Relaxed structures: PtPd2CoSi4

In PtPd2CoSi4, every Pd atom was replaced by Ru, Ir or Au. Each began in the structure of PtPd2CoSi4, and the atoms and the lattice relaxed within its symmetry.

PtRu2CoSi4 (Pm), spin-polarized, relaxed in PBEsol (VASP):
{"group": "Pm", "cell": {"a": 5.558, "b": 3.02, "c": 6.281, "beta": 90.12}, "sites": [["Co", "1b", 0.4935, 0.5, 0.2917], ["Pt", "1a", 0.5059, 0, 0.696], ["Ru", "1a", 0.0051, 0, 0.8027], ["Ru", "1b", 0.9917, 0.5, 0.2001], ["Si", "1a", 0.1892, 0, 0.438], ["Si", "1a", 0.6817, 0, 0.0708], ["Si", "1b", 0.3117, 0.5, 0.9536], ["Si", "1b", 0.8212, 0.5, 0.547]]}

PtAu2CoSi4 (Pm), held on the lattice of PtPd2CoSi4, relaxed in PBEsol (VASP):
{"group": "Pm", "cell": {"a": 5.442, "b": 3.423, "c": 5.93, "beta": 90.47}, "sites": [["Au", "1a", 0.0051, 0, 0.1934], ["Au", "1b", 0.9846, 0.5, 0.811], ["Co", "1b", 0.4928, 0.5, 0.6908], ["Pt", "1a", 0.506, 0, 0.3127], ["Si", "1a", 0.2159, 0, 0.5982], ["Si", "1a", 0.6425, 0, 0.9003], ["Si", "1b", 0.3514, 0.5, 0.0591], ["Si", "1b", 0.8016, 0.5, 0.4345]]}
